Nb3SbO8F4 (Pmm2)

This crystal was derived from TaO2F (Imma) by replacing 75% of the Ta by Nb in an ordered pattern, then replacing Ta by Sb.

Structure relaxed by HSE06 in the program VASP. Relaxed separately: r2SCAN (VASP) and the machine-learned potential PET-MAD-S 1.6.

Computing times, on virtual CPUs of a shared Intel Xeon server
Method | k-points | One run
HSE06 (VASP) | 3×3×2 | 12 min on 16 CPUs
r2SCAN (VASP) | 5×5×4 | 3.8 min on 6 CPUs
TASK (VASP) | 5×5×4 | 4.1 min on 4 CPUs
HSEsol (VASP) | 3×3×2 | 7 min on 16 CPUs
G0W0@r2SCAN (VASP) | 3×3×2 | 35 min on 16 CPUs
evGW0@r2SCAN (VASP) | 2×2×2 | 22 min on 16 CPUs
PET-MAD-S 1.6 | n/a | under 1 s on 1 CPU
One run is the wall time to compute the 16-atom cell from scratch, at fixed geometry with those k-points, plus any analysis of its bands, orbitals and charges, which differs between methods. Semilocal runs correct the energies, forces and stresses of HSE06 (VASP) for a coarse k-mesh, and a single run's time leaves them out.

Spin-orbit coupling is left out of the properties listed below, though the crystal holds Sb. The HSE06 k-mesh is coarse, which can put its gap about 0.05 eV off.

The crystal is orthorhombic (Pmm2). Its primitive cell in extended XYZ format, in Å:
16
Lattice="5.6281 0 0 0 0 -5.6368 0 7.557 0" pbc="T T T"
O 0 3.784 -5.63
O 2.814 0.014 -2.873
O 0 7.552 -5.63
O 2.814 3.765 -2.873
O 1.413 5.668 -4.292
O 4.207 1.889 -1.336
O 1.421 1.889 -1.336
O 4.215 5.668 -4.292
F 4.283 1.889 -4.21
F 1.394 5.668 -1.467
F 1.345 1.889 -4.21
F 4.234 5.668 -1.467
Nb 0 5.668 -5.531
Nb 2.814 1.889 -2.495
Nb 2.814 5.668 -3.063
Sb 0 1.889 -0.027

At 0 K, PET-MAD-S 1.6 finds it unstable, with imaginary vibration at the zone centre (down to 66i cm⁻¹).

Property | HSE06 | r2SCAN | PET-MAD-S 1.6
Band gap (eV) | 3.54 | 2.41 | n/a
Formation energy (eV/atom) | −2.668 | −2.791 | n/a
Volume per atom (Å³) | 14.98 | 15.12 | 15.17

In HSE06 the gap is direct; the valence edge is mainly O p; the conduction edge is mainly Nb d. The self-consistent evGW0@r2SCAN in the program VASP gives a band gap of 4.11 eV. mBJ in the program VASP has no result, as it failed a test of convergence.